Relaxed structures: AgCuAl3

In AgCuAl3, one Ag atom in 8 was replaced by Pd or In. All runs used one cell of 40 atoms, in which the atoms and the lattice relaxed.

AgCuAl3 (P-3m1), relaxed in HSE06:
{"group": "P-3m1", "cell": {"a": 4.251, "c": 10.444}, "sites": [["Ag", "2d", "1/3", "2/3", 0.4113], ["Al", "1a", 0, 0, 0], ["Al", "1b", 0, 0, 0.5], ["Al", "2d", "1/3", "2/3", 0.1653], ["Al", "2d", "1/3", "2/3", 0.6889], ["Cu", "2d", "1/3", "2/3", 0.9237]]}

Pd substituting for Ag in AgCuAl3 (P-3m1), 1 in 8, relaxed in r2SCAN:
{"group": "P3m1", "cell": {"a": 8.445, "c": 10.353}, "sites": [["Ag", "1c", "2/3", "1/3", 0.5862], ["Ag", "3d", 0.0005, 0.5003, 0.4108], ["Ag", "3d", 0.167, 0.3339, 0.5904], ["Al", "1a", 0, 0, 0.169], ["Al", "1a", 0, 0, 0.6861], ["Al", "1b", "1/3", "2/3", 0.4978], ["Al", "1b", "1/3", "2/3", 0.999], ["Al", "1c", "2/3", "1/3", 0.3117], ["Al", "1c", "2/3", "1/3", 0.835], ["Al", "3d", 0.0019, 0.5009, 0.1651], ["Al", "3d", 0.1621, 0.3243, 0.3142], ["Al", "3d", 0.1661, 0.3322, 0.8362], ["Al", "3d", 0.3278, 0.1639, 0.4926], ["Al", "3d", 0.333, 0.1665, 0.0018], ["Al", "3d", 0.5006, 0.0011, 0.688], ["Cu", "1a", 0, 0, 0.9234], ["Cu", "1c", "2/3", "1/3", 0.0776], ["Cu", "3d", 0.1667, 0.3335, 0.0781], ["Cu", "3d", 0.5003, 0.0005, 0.923], ["Pd", "1a", 0, 0, 0.4136]]}

Pd substituting for Ag in AgCuAl3 (P-3m1), 1 in 8, relaxed in PBEsol:
{"group": "P3m1", "cell": {"a": 8.438, "c": 10.31}, "sites": [["Ag", "1c", "2/3", "1/3", 0.5849], ["Ag", "3d", 0.0007, 0.5003, 0.4122], ["Ag", "3d", 0.1669, 0.3338, 0.5889], ["Al", "1a", 0, 0, 0.1696], ["Al", "1a", 0, 0, 0.6864], ["Al", "1b", "1/3", "2/3", 0.4982], ["Al", "1b", "1/3", "2/3", 0.9986], ["Al", "1c", "2/3", "1/3", 0.3113], ["Al", "1c", "2/3", "1/3", 0.8343], ["Al", "3d", 0.0022, 0.5011, 0.1659], ["Al", "3d", 0.1622, 0.3243, 0.3137], ["Al", "3d", 0.1661, 0.3321, 0.8354], ["Al", "3d", 0.3281, 0.1641, 0.4925], ["Al", "3d", 0.333, 0.1665, 0.0019], ["Al", "3d", 0.5006, 0.0013, 0.6883], ["Cu", "1a", 0, 0, 0.9246], ["Cu", "1c", "2/3", "1/3", 0.0764], ["Cu", "3d", 0.1667, 0.3335, 0.0769], ["Cu", "3d", 0.5003, 0.0006, 0.9243], ["Pd", "1a", 0, 0, 0.4154]]}

Pd substituting for Ag in AgCuAl3 (P-3m1), 1 in 8, relaxed in HSE06:
{"group": "P3m1", "cell": {"a": 8.503, "c": 10.355}, "sites": [["Ag", "1c", "2/3", "1/3", 0.5836], ["Ag", "3d", 0.0004, 0.5002, 0.4135], ["Ag", "3d", 0.1671, 0.3342, 0.5884], ["Al", "1a", 0, 0, 0.1708], ["Al", "1a", 0, 0, 0.6859], ["Al", "1b", "1/3", "2/3", 0.4974], ["Al", "1b", "1/3", "2/3", 0.9985], ["Al", "1c", "2/3", "1/3", 0.3112], ["Al", "1c", "2/3", "1/3", 0.833], ["Al", "3d", 0.0023, 0.5011, 0.1673], ["Al", "3d", 0.1619, 0.3237, 0.3139], ["Al", "3d", 0.1659, 0.3318, 0.8344], ["Al", "3d", 0.3267, 0.1634, 0.491], ["Al", "3d", 0.3328, 0.1664, 0.0022], ["Al", "3d", 0.5006, 0.0013, 0.6887], ["Cu", "1a", 0, 0, 0.9248], ["Cu", "1c", "2/3", "1/3", 0.076], ["Cu", "3d", 0.1668, 0.3336, 0.0766], ["Cu", "3d", 0.5004, 0.0007, 0.925], ["Pd", "1a", 0, 0, 0.4153]]}

In substituting for Ag in AgCuAl3 (P-3m1), 1 in 8, relaxed in r2SCAN:
{"group": "P3m1", "cell": {"a": 8.444, "c": 10.663}, "sites": [["Ag", "1c", "2/3", "1/3", 0.5947], ["Ag", "3d", 0.1704, 0.3407, 0.5964], ["Ag", "3d", 0.5026, 0.0052, 0.4102], ["Al", "1a", 0, 0, 0.1453], ["Al", "1a", 0, 0, 0.6849], ["Al", "1b", "1/3", "2/3", 0.0022], ["Al", "1b", "1/3", "2/3", 0.4951], ["Al", "1c", "2/3", "1/3", 0.3078], ["Al", "1c", "2/3", "1/3", 0.8372], ["Al", "3d", 0.001, 0.5005, 0.6935], ["Al", "3d", 0.1676, 0.3352, 0.8386], ["Al", "3d", 0.1765, 0.353, 0.3058], ["Al", "3d", 0.3313, 0.1657, 0.9967], ["Al", "3d", 0.3327, 0.1663, 0.5131], ["Al", "3d", 0.5024, 0.0047, 0.1624], ["Cu", "1a", 0, 0, 0.9123], ["Cu", "1c", "2/3", "1/3", 0.0747], ["Cu", "3d", 0.1684, 0.3368, 0.077], ["Cu", "3d", 0.5003, 0.0006, 0.9241], ["In", "1a", 0, 0, 0.3925]]}

In substituting for Ag in AgCuAl3 (P-3m1), 1 in 8, relaxed in PBEsol:
{"group": "P3m1", "cell": {"a": 8.41, "c": 10.699}, "sites": [["Ag", "1c", "2/3", "1/3", 0.5943], ["Ag", "3d", 0.1707, 0.3415, 0.5965], ["Ag", "3d", 0.5028, 0.0055, 0.411], ["Al", "1a", 0, 0, 0.1451], ["Al", "1a", 0, 0, 0.6851], ["Al", "1b", "1/3", "2/3", 0.0019], ["Al", "1b", "1/3", "2/3", 0.4945], ["Al", "1c", "2/3", "1/3", 0.3076], ["Al", "1c", "2/3", "1/3", 0.8368], ["Al", "3d", 0.0005, 0.5002, 0.6946], ["Al", "3d", 0.1677, 0.3354, 0.8379], ["Al", "3d", 0.1769, 0.3538, 0.3047], ["Al", "3d", 0.3313, 0.1657, 0.9966], ["Al", "3d", 0.3318, 0.1659, 0.5137], ["Al", "3d", 0.5027, 0.0053, 0.163], ["Cu", "1a", 0, 0, 0.9125], ["Cu", "1c", "2/3", "1/3", 0.0738], ["Cu", "3d", 0.1686, 0.3372, 0.0755], ["Cu", "3d", 0.5003, 0.0007, 0.9255], ["In", "1a", 0, 0, 0.3912]]}

In substituting for Ag in AgCuAl3 (P-3m1), 1 in 8, relaxed in HSE06:
{"group": "P3m1", "cell": {"a": 8.498, "c": 10.715}, "sites": [["Ag", "1c", "2/3", "1/3", 0.5918], ["Ag", "3d", 0.1713, 0.3426, 0.595], ["Ag", "3d", 0.5031, 0.0062, 0.4129], ["Al", "1a", 0, 0, 0.1453], ["Al", "1a", 0, 0, 0.6842], ["Al", "1b", "1/3", "2/3", 0.0027], ["Al", "1b", "1/3", "2/3", 0.4917], ["Al", "1c", "2/3", "1/3", 0.3071], ["Al", "1c", "2/3", "1/3", 0.8349], ["Al", "3d", 0.001, 0.5005, 0.6945], ["Al", "3d", 0.1681, 0.3362, 0.837], ["Al", "3d", 0.1769, 0.3538, 0.3054], ["Al", "3d", 0.3304, 0.1652, 0.5148], ["Al", "3d", 0.3312, 0.1656, 0.9963], ["Al", "3d", 0.5028, 0.0056, 0.1646], ["Cu", "1a", 0, 0, 0.9127], ["Cu", "1c", "2/3", "1/3", 0.0723], ["Cu", "3d", 0.1686, 0.3372, 0.0753], ["Cu", "3d", 0.5004, 0.0008, 0.9263], ["In", "1a", 0, 0, 0.3911]]}
